Crystal record: ZnCdSnGeAs4 (P1)

This crystal was derived from MgCdGe2As4 (I-4) by rearranging the Mg and Cd atoms into a pattern of space group P1, then replacing Mg by Zn, then replacing 50% of the Ge by Sn in an ordered pattern.

r2SCAN: meta-GGA DFT (our DFT code), gave the structure
HSE06: hybrid DFT (VASP), at the r2SCAN geometry

Computing times, on virtual CPUs of a shared AMD EPYC server
Method | k-points | One run
r2SCAN (our DFT code) | 3×3×3 | 2.6 min on 4 CPUs
r2SCAN (VASP) | 3×3×3 | not given
r2SCAN+rVV10 (our DFT code) | 3×3×3 | 92 s on 2 CPUs
HSE06 (VASP) | 2×2×2 | not given
CAM-B3LYP (our DFT code) | 2×2×2 | 92 s on 4 CPUs
One run is the wall time to compute the 24-atom cell from scratch, at fixed geometry with those k-points, plus any analysis of its bands, orbitals and charges, which differs between methods.

The crystal is triclinic (P1). Its primitive cell in extended XYZ format, in Å:
24
Lattice="-2.95 -2.9502 -5.8146 -2.9541 -2.9538 5.8184 -11.8003 5.8959 0.0023" pbc="T T T"
Zn -11.761 5.844 0.002
Zn -5.925 0.005 -0.012
Zn -11.846 2.965 -2.912
Cd -11.814 0.043 0.03
Cd -5.916 -2.932 -2.891
Cd -8.785 -0.036 2.91
Ge -2.974 -2.923 0.012
Ge -8.803 -3.024 0.01
Ge -8.881 2.986 -0.027
Sn -5.843 -3.004 2.9
Sn -8.885 0.01 -2.917
Sn -11.827 2.981 2.922
As -13.462 1.529 1.489
As -4.388 -1.517 -4.478
As -7.417 1.51 1.297
As -4.422 -4.396 -1.305
As -7.312 -1.519 4.484
As -10.345 1.647 -1.471
As -4.435 -1.458 1.332
As -10.216 -1.597 1.383
As -13.2 1.51 -4.4
As -13.212 4.312 -1.367
As -7.437 -1.48 -1.324
As -10.391 1.4 4.405

Band gap (eV): r2SCAN gives 0.22, HSE06 gives 0.62
Formation energy (eV/atom): r2SCAN gives −0.197
Volume per atom (Å³): r2SCAN gives 25.32

The r2SCAN gap is so narrow that the bands may be crossed or inverted. CAM-B3LYP typically makes a semiconductor's gap 2.5 eV too wide. The hybrid CAM-B3LYP in our DFT code disagrees on the band gap, giving 2.72 eV.

At 0 K, the machine-learned potential MACE-MPA-0 finds no imaginary vibration at the zone centre. Its r2SCAN energy of mixing from ZnCdGe2As4 and ZnCdSn2As4 in the P1 structure is +7 meV/atom.